Computed properties of Mg2Sn2SiO8 (C2/m)

Mg2Sn2SiO8 was derived from Mg2Sn2GeO8 (C2/m; itself made from Ga4GeO8 by substitution) by replacing Ge by Si.

How was it computed?
PBE: plane-wave DFT (Quantum ESPRESSO), gave the structure
MACE-MPA-0: machine-learned potential, relaxed for itself

Computing times, on virtual CPUs of a shared server
Method | k-points | One run
PBE (Quantum ESPRESSO) | 8×8×3 | 4 min on 8 CPUs
TPSS (VASP) | 8×8×3 | not given
MACE-MPA-0 | n/a | under 1 s on 1 CPU
One run is the wall time to compute the 13-atom cell from scratch, at fixed geometry with those k-points, plus any analysis of its bands, orbitals and charges, which differs between methods.

A machine-learned potential finds that this structure, once disturbed, distorts and gains at least 30 meV per atom.

Where are the atoms?
The crystal is monoclinic (C2/m). Its primitive cell in POSCAR format:
Mg2Sn2SiO8
1.0
6.0279 -1.5439 0.0192
6.0279 1.5439 0.0192
-5.308 0 8.1945
O Mg Si Sn
8 2 1 2
Direct
0.125 0.125 0.7291
0.875 0.875 0.2709
0.5912 0.5912 0.9827
0.4088 0.4088 0.0173
0.3558 0.3558 0.523
0.1004 0.1004 0.2125
0.8996 0.8996 0.7875
0.6442 0.6442 0.477
0.2363 0.2363 0.6288
0.7637 0.7637 0.3712
0 0 0
0.5238 0.5238 0.7394
0.4762 0.4762 0.2606

Mg has 6 O at 2.01 to 2.32 Å; Si has 6 O at 1.75 to 1.95 Å; Sn has 6 O at 1.98 to 2.37 Å.

What does the calculation predict?
Method | Band gap (eV) | Formation energy (eV/atom) | Volume per atom (Å³) | Bulk modulus (GPa)
PBE | 2.28 | −2.044 | 11.76 | n/a
MACE-MPA-0 | n/a | −2.224 | 11.77 | 105

In PBE the gap is indirect; the valence edge is mainly O p.

What is known of its stability?
At 0 K, MACE-MPA-0 finds it unstable, with imaginary vibration at the zone centre (down to 164i cm⁻¹).